Computed properties of Sm2Rh6BC (Fm-3m)

This crystal was derived from SmRh3C (Pm-3m) by replacing 50% of the C by B in an ordered pattern.

The geometry is from PBEsol (VASP, 520 eV cutoff) under symmetry constraints. Single-point runs followed with the hybrid HSE06 (our DFT code).

Computing times, on virtual CPUs of a shared AMD EPYC server
Method | k-points | One run
PBEsol (VASP) | 8×8×8 | not given
r2SCAN (our DFT code) | 8×8×8 | 86 s on 2 CPUs
mBEEF (VASP) | 8×8×8 | not given
HSE06 (our DFT code) | 8×8×8 | 4.3 min on 16 CPUs
HISS (our DFT code) | 8×8×8 | 6 min on 16 CPUs
PBEsol+DMFT (w2dynamics) | 10×10×10 | not given
One run is the wall time to compute the 10-atom cell from scratch, at fixed geometry with those k-points, plus any analysis of its bands, orbitals and charges, which differs between methods. DMFT's k-points and times are for primitive cells, which can have fewer atoms, and one run covers its bands and all the iterations of its loop.

The formation energy's elemental references include diamond-cubic C. PBEsol: Without U the 4f levels lie too near the Fermi level. HSE06: An open 4f shell can settle in one of several states, which need not be the lowest. HSE06 tends to make a metal's bands too wide and its moments too large, so a GGA is often nearer to measurement. The density of states is a broadened average over interpolated bands, and can be 20% or more from the value at the Fermi level itself. Bulk Sm2Rh6BC was computed with parallel spins. At its relaxed geometry under PBEsol, one antiparallel start ends about 30 meV per magnetic atom higher, and no other order was tried.

data_Sm2Rh6BC
_symmetry_space_group_name_H-M 'Fm-3m'
_symmetry_Int_Tables_number 225
_cell_length_a 8.33
_cell_length_b 8.33
_cell_length_c 8.33
_cell_angle_alpha 90
_cell_angle_beta 90
_cell_angle_gamma 90
loop_
_atom_site_label
_atom_site_fract_x
_atom_site_fract_y
_atom_site_fract_z
B1 0 0 0.5
C1 0 0 0
Rh1 0 0 0.2467
Sm1 0.25 0.25 0.25

At 0 K, the machine-learned potential PET-OMat-S finds no imaginary vibration in a supercell of 80 atoms. Its PBEsol energy of mixing from SmRh3C and SmRh3B in the Pm-3m structure is −10 meV/atom.

Property | Method and value
Formation energy (eV/atom) | PBEsol gives −0.452
Spin moment per atom (μB) | PBEsol gives 0.98, HSE06 gives 0.94
Volume per atom (Å³) | PBEsol gives 14.45
Density of states within 0.4 eV of E_F (states/eV per atom) | PBEsol gives 1.85, HSE06 gives 0.97

It has no band gap in PBEsol, and the states at the Fermi level are mainly Sm f and Rh d. It has none in HSE06 or HISS either. The machine-learned potential PET-OMat-S disagrees on the formation energy, giving −0.615 eV/atom. Dynamical mean-field theory (PBEsol+DMFT in w2dynamics; U = 4.5 eV and J = 0.67 eV on Rh d; no 4f states) describes the paramagnet at 600 K. Such results depend on U and J. The paramagnet is a Fermi liquid. It has a mass enhancement of 1.2 and no large unscreened d moment.